Relaxed structures: Ti3Pt3GeSi2

In Ti3Pt3GeSi2, every Ge atom was replaced by Sn or Pb. Each began in the structure of Ti3Pt3GeSi2, and the atoms and the lattice relaxed within its symmetry.

Ti3Pt3GeSi2 (Imm2), relaxed in BEEF-vdW (VASP):
{"group": "Imm2", "cell": {"a": 4.198, "b": 12.602, "c": 5.942}, "sites": [["Ge", "2b", 0, 0.5, 0.0001], ["Pt", "2a", 0, 0, 0.2393], ["Pt", "4d", 0, 0.3296, 0.2551], ["Si", "4d", 0, 0.167, 0.0001], ["Ti", "2b", 0, 0.5, 0.4966], ["Ti", "4d", 0, 0.1663, 0.5018]]}

Ti3Pt3GeSi2 (Imm2), relaxed in rev-vdW-DF2 (CP2K):
{"group": "Imm2", "cell": {"a": 4.183, "b": 12.555, "c": 5.92}, "sites": [["Ge", "2b", 0, 0.5, 0], ["Pt", "2a", 0, 0, 0.2397], ["Pt", "4d", 0, 0.3297, 0.2549], ["Si", "4d", 0, 0.1669, 0.0001], ["Ti", "2b", 0, 0.5, 0.4969], ["Ti", "4d", 0, 0.1664, 0.5017]]}

Ti3Pt3SnSi2 (Imm2), relaxed in PBEsol (our DFT code):
{"group": "Imm2", "cell": {"a": 4.199, "b": 12.605, "c": 5.961}, "sites": [["Pt", "2a", 0, 0, 0.2258], ["Pt", "4d", 0, 0.3259, 0.2602], ["Si", "4d", 0, 0.1671, 0.0007], ["Sn", "2b", 0, 0.5, 0.9986], ["Ti", "2b", 0, 0.5, 0.4925], ["Ti", "4d", 0, 0.1684, 0.5056]]}

Ti3Pt3SnSi2 (Imm2), relaxed in BEEF-vdW (VASP):
{"group": "Imm2", "cell": {"a": 4.254, "b": 12.764, "c": 6.042}, "sites": [["Pt", "2a", 0, 0, 0.2245], ["Pt", "4d", 0, 0.3256, 0.2607], ["Si", "4d", 0, 0.167, 0.0006], ["Sn", "2b", 0, 0.5, 0.9982], ["Ti", "2b", 0, 0.5, 0.4919], ["Ti", "4d", 0, 0.1687, 0.5064]]}

Ti3Pt3PbSi2 (Imm2), relaxed in PBEsol (our DFT code):
{"group": "Imm2", "cell": {"a": 4.213, "b": 12.673, "c": 6.005}, "sites": [["Pb", "2b", 0, 0.5, 0.9984], ["Pt", "2a", 0, 0, 0.2148], ["Pt", "4d", 0, 0.3228, 0.2645], ["Si", "4d", 0, 0.1675, 0.0008], ["Ti", "2b", 0, 0.5, 0.4892], ["Ti", "4d", 0, 0.1686, 0.5085]]}

Ti3Pt3PbSi2 (Imm2), relaxed in BEEF-vdW (VASP):
{"group": "Imm2", "cell": {"a": 4.271, "b": 12.841, "c": 6.098}, "sites": [["Pb", "2b", 0, 0.5, 0.9977], ["Pt", "2a", 0, 0, 0.2122], ["Pt", "4d", 0, 0.3223, 0.2652], ["Si", "4d", 0, 0.1675, 0.0007], ["Ti", "2b", 0, 0.5, 0.4882], ["Ti", "4d", 0, 0.1692, 0.5101]]}

Ti3Pt3PbSi2 (Imm2), relaxed in rev-vdW-DF2 (CP2K):
{"group": "Imm2", "cell": {"a": 4.257, "b": 12.809, "c": 6.076}, "sites": [["Pb", "2b", 0, 0.5, 0.9972], ["Pt", "2a", 0, 0, 0.2124], ["Pt", "4d", 0, 0.3225, 0.265], ["Si", "4d", 0, 0.1674, 0.0012], ["Ti", "2b", 0, 0.5, 0.4882], ["Ti", "4d", 0, 0.1695, 0.5099]]}

Ti3Pt3PbSi2 (Imm2), held on the lattice of Ti3Pt3GeSi2, relaxed in r2SCAN (our DFT code):
{"group": "Imm2", "cell": {"a": 4.166, "b": 12.504, "c": 5.895}, "sites": [["Pb", "2b", 0, 0.5, 0.0015], ["Pt", "2a", 0, 0, 0.7845], ["Pt", "4d", 0, 0.3229, 0.7356], ["Si", "4d", 0, 0.1677, 0.9993], ["Ti", "2b", 0, 0.5, 0.511], ["Ti", "4d", 0, 0.1678, 0.4916]]}

Ti3Pt3PbSi2 (Imm2), held on the lattice of Ti3Pt3GeSi2, relaxed in PBEsol (our DFT code):
{"group": "Imm2", "cell": {"a": 4.147, "b": 12.446, "c": 5.868}, "sites": [["Pb", "2b", 0, 0.5, 0.001], ["Pt", "2a", 0, 0, 0.7847], ["Pt", "4d", 0, 0.3227, 0.7353], ["Si", "4d", 0, 0.1679, 0.9998], ["Ti", "2b", 0, 0.5, 0.5111], ["Ti", "4d", 0, 0.1673, 0.4915]]}

Ti3Pt3PbSi2 (Imm2), held on the lattice of Ti3Pt3GeSi2, relaxed in BEEF-vdW (VASP):
{"group": "Imm2", "cell": {"a": 4.198, "b": 12.602, "c": 5.942}, "sites": [["Pb", "2b", 0, 0.5, 0.9985], ["Pt", "2a", 0, 0, 0.2134], ["Pt", "4d", 0, 0.3223, 0.2653], ["Si", "4d", 0, 0.1678, 0.0001], ["Ti", "2b", 0, 0.5, 0.488], ["Ti", "4d", 0, 0.1677, 0.5097]]}
